Relaxed structures: Zr3C2

Films of Zr3C2 with (0001) faces were cut to different thicknesses. Each has the bulk's composition, and bare surfaces. The in-plane lattice was held at the bulk's, and all atoms relaxed.

Zr3C2 (R-3c), relaxed in r2SCAN:
{"group": "R-3c", "cell": {"a": 5.748, "c": 16.235}, "sites": [["C", "12c", 0, 0, 0.1613], ["Zr", "18e", 0, 0.3239, 0.25]]}

The (0001) surface of Zr3C2 (R-3c), 5.4 Å film, relaxed in r2SCAN:
10
Lattice="5.7483 0 0 -2.8741 4.9781 0 0 0 18.1916" pbc="T T F"
Zr 1.846 0.121 7.788
Zr 4.72 1.538 7.788
Zr 2.056 3.319 7.788
C 0 3.319 8.353
C 0 0 9.096
C 2.874 1.659 9.096
C 0 3.319 9.838
Zr 3.902 0.121 10.403
Zr 1.028 1.538 10.403
Zr 3.692 3.319 10.403

The (0001) surface of Zr3C2 (R-3c), 8.0 Å film, relaxed in r2SCAN:
15
Lattice="5.7483 0 0 -2.8741 4.9781 0 0 0 20.8666" pbc="T T F"
Zr 1.916 0 7.858
Zr -0.958 1.659 7.858
Zr 1.916 3.319 7.858
C 0 0 8.974
C 2.874 1.659 8.974
C 0 3.319 8.974
Zr 3.832 0 10.433
Zr 0.958 1.659 10.433
Zr -1.916 3.319 10.433
C 0 0 11.892
C 2.874 1.659 11.892
C 0 3.319 11.892
Zr 1.916 0 13.009
Zr -0.958 1.659 13.009
Zr 1.916 3.319 13.009

The (0001) surface of Zr3C2 (R-3c), 10.7 Å film, relaxed in r2SCAN:
20
Lattice="5.7483 0 0 -2.8741 4.9781 0 0 0 23.5417" pbc="T T F"
Zr 1.887 0 7.839
Zr -0.943 1.634 7.839
Zr 1.931 3.344 7.839
C 2.874 1.659 8.904
C 0 3.319 8.904
C 0 0 9.034
Zr 3.778 0 10.394
Zr 0.985 1.706 10.394
Zr -1.889 3.272 10.394
C 2.874 1.659 11.771
C 0 3.319 11.771
Zr 1.97 0 13.148
Zr -0.985 1.706 13.148
Zr 1.889 3.272 13.148
C 0 0 14.507
C 2.874 1.659 14.638
C 0 3.319 14.638
Zr 3.861 0 15.702
Zr 0.943 1.634 15.702
Zr -1.931 3.344 15.702
